Crystal record: FeCoSn2Si2 (C2)

This crystal was derived from FeCoSn4 (I422) by replacing 50% of the Sn by Si in an ordered pattern.

Our DFT code relaxed the cell in PBEsol, with our DFT code's soft PAW datasets, plane waves to 420 eV, Gaussian smearing of 0.1 eV. A copy was also relaxed with the hybrid HSE06 (our DFT code), the machine-learned potential PET-OMat-S and r2SCAN (our DFT code).

Computing times, on virtual CPUs of a shared AMD EPYC server
Method | k-points | One run
PBEsol (our DFT code) | 10×10×10 | 1.8 min on 1 CPU
r2SCAN-L (VASP) | 10×10×10 | not given
r2SCAN (our DFT code) | 10×10×10 | 1.9 min on 1 CPU
HSE06 (our DFT code) | 8×8×8 | 1.7 min on 6 CPUs
PET-OMat-S | n/a | under 1 s on 1 CPU
One run is the wall time to compute the 6-atom cell from scratch, at fixed geometry with those k-points, plus any analysis of its bands, orbitals and charges, which differs between methods.

A machine-learned potential finds that this structure, once disturbed, distorts and gains at least 10 meV per atom. The properties listed below are for a state with no moment on Co or Fe. HSE06 tends to make a metal's bands too wide and its moments too large, so a GGA is often nearer to measurement. The density of states is a broadened average over interpolated bands, and can be 20% or more from the value at the Fermi level itself.

The crystal is monoclinic (C2). Its primitive cell in fractional coordinates:
a, b, c = 4.881, 4.905, 4.905 Å; α, β, γ = 106.72°, 105.51°, 116.63°
Fe 0 0.9876 0.9876
Co 0.5 0.482 0.982
Sn 0.0983 0.5936 0.1902
Sn 0.9017 0.0919 0.4953
Si 0.5767 0.4213 0.5003
Si 0.4233 0.9236 0.8446

At 0 K, PBEsol finds no imaginary vibration at the zone centre, though PET-OMat-S finds it unstable, with imaginary vibration in a supercell of 48 atoms (down to 83i cm⁻¹).

Property | PBEsol | HSE06 | PET-OMat-S | r2SCAN
Formation energy (eV/atom) | −0.111 | 0.360 | 0.006 | 0.213
Volume per atom (Å³) | 14.85 | 14.76 | 15.41 | 15.02
Bulk modulus (GPa) | 150 | 154 | 124 | n/a
Density of states within 0.4 eV of E_F (states/eV per atom) | 0.72 | 0.37 | n/a | 0.66
Shear modulus (GPa) | 82 | 82 | 65 | n/a
Debye temperature from elasticity (K) | 442 | 443 | 396 | n/a

It has no band gap in PBEsol, and the states at the Fermi level are mainly Fe d and Co d. It has none in HSE06 either.